MgGa6Al (P4/mmm)

The starting structure is a calculated one from the Alexandria database (agm005737340).

r2SCAN: meta-GGA DFT (our DFT code), gave the structure
HSE06: hybrid DFT (our DFT code), relaxed for itself
PBEsol: plane-wave DFT (our DFT code), relaxed for itself
PET-OMat-S: machine-learned potential, relaxed for itself

Computing times, on virtual CPUs of a shared AMD EPYC server
Method | k-points | One run
r2SCAN (our DFT code) | 9×9×4 | 38 s on 1 CPU
r2SCAN (GPAW) | 9×9×4 | not given
PBEsol (our DFT code) | 9×9×4 | 24 s on 1 CPU
OFR2 (VASP) | 9×9×4 | not given
r2SCAN+rVV10 (our DFT code) | 9×9×4 | 29 s on 1 CPU
HSE06 (our DFT code) | 7×7×3 | 60 s on 2 CPUs
HSEsol (our DFT code) | 7×7×3 | 48 s on 2 CPUs
PET-OMat-S | n/a | under 1 s on 1 CPU
One run is the wall time to compute the 8-atom cell from scratch, at fixed geometry with those k-points, plus any analysis of its bands, orbitals and charges, which differs between methods.

HSE06 tends to make a metal's bands too wide and its moments too large, so a GGA is often nearer to measurement. The density of states is a broadened average over interpolated bands, and can be 20% or more from the value at the Fermi level itself. A review of the runs doubts the density of states from HSE06 (our DFT code) and HSEsol (our DFT code), as the k-mesh, or the interpolation on it, may be too coarse.

Formation energy (eV/atom): r2SCAN gives 0.049, HSE06 gives 0.001, PBEsol gives −0.033, PET-OMat-S gives −0.019
Volume per atom (Å³): r2SCAN gives 17.45, HSE06 gives 17.92, PBEsol gives 17.51, PET-OMat-S gives 18.53
Bulk modulus (GPa): PBEsol gives 59, PET-OMat-S gives 47
Density of states at E_F (states/eV per atom): r2SCAN gives 0.35, HSE06 gives 0.33, PBEsol gives 0.35
Highest phonon at Γ (cm⁻¹): HSE06 gives 227, PBEsol gives 238, PET-OMat-S gives 200

It has no band gap in r2SCAN, and the states at the Fermi level are mainly Ga p and Ga s. It has none in HSE06 or HSEsol either.

At 0 K, the hybrid HSEsol in our DFT code finds no imaginary vibration at the zone centre. In r2SCAN it is unstable against its elements.

The crystal is tetragonal (P4/mmm). Its primitive cell in extended XYZ format, in Å:
8
Lattice="4.0266 0 0 0 4.0266 0 0 0 8.6088" pbc="T T T"
Mg 0 0 0
Al 0 0 4.304
Ga 2.013 2.013 0
Ga 2.013 2.013 4.304
Ga 0 2.013 2.187
Ga 0 2.013 6.422
Ga 2.013 0 2.187
Ga 2.013 0 6.422